Relaxed structures: TaN

In TaN, every N atom was replaced by C, P or As. Each began in the structure of TaN, and the atoms and the lattice relaxed within its symmetry.

TaP (P63mc), unstable to distortion according to a learned potential, relaxed in r2SCAN (VASP):
{"group": "P6_3mc", "cell": {"a": 3.452, "c": 7.578}, "sites": [["P", "2b", "1/3", "2/3", 0.3512], ["Ta", "2b", "1/3", "2/3", 0.0338]]}

TaAs (P63mc), unstable to distortion according to a learned potential, relaxed in r2SCAN (VASP):
{"group": "P6_3mc", "cell": {"a": 3.05, "c": 9.227}, "sites": [["As", "2b", "1/3", "2/3", 0.3336], ["Ta", "2b", "1/3", "2/3", 0.0514]]}

TaC (P63mc), held on the lattice of TaN, relaxed in r2SCAN (VASP):
{"group": "P6_3mc", "cell": {"a": 3.138, "c": 6.096}, "sites": [["C", "2b", "1/3", "2/3", 0.3657], ["Ta", "2b", "1/3", "2/3", 0.0193]]}
